Relaxed structures: K2Mg5Sn3

The amount of Au in K2Mg5Sn3 was varied, by putting it in place of one Mg atom (14-fold site) in cells of 20 and 10 atoms. In each cell the atoms and the lattice relaxed.

K2Mg5Sn3 (I4/mmm), relaxed in PBEsol (VASP):
{"group": "I4/mmm", "cell": {"a": 4.928, "c": 23.343}, "sites": [["K", "4e", 0, 0, 0.1982], ["Mg", "2b", 0, 0, 0.5], ["Mg", "8g", 0, 0.5, 0.0798], ["Sn", "2a", 0, 0, 0], ["Sn", "4e", 0, 0, 0.3573]]}

Au substituting for Mg (14-fold site) in K2Mg5Sn3 (I4/mmm), 10% Au, relaxed in PBEsol (VASP):
{"group": "Cmmm", "cell": {"a": 6.801, "b": 24.175, "c": 6.789}, "sites": [["Au", "2b", 0, 0.5, 0], ["K", "4i", 0, 0.1959, 0], ["K", "4j", 0, 0.3011, 0.5], ["Mg", "2d", 0, 0, 0.5], ["Mg", "16r", 0.2354, 0.423, 0.2359], ["Sn", "2a", 0, 0, 0], ["Sn", "2c", 0, 0.5, 0.5], ["Sn", "4i", 0, 0.3474, 0], ["Sn", "4j", 0, 0.1355, 0.5]]}

Au substituting for Mg (14-fold site) in K2Mg5Sn3 (I4/mmm), 20% Au, relaxed in PBEsol (VASP):
{"group": "I4/mmm", "cell": {"a": 5.062, "c": 21.711}, "sites": [["Au", "2b", 0, 0, 0.5], ["K", "4e", 0, 0, 0.1954], ["Mg", "8g", 0, 0.5, 0.0723], ["Sn", "2a", 0, 0, 0], ["Sn", "4e", 0, 0, 0.3624]]}
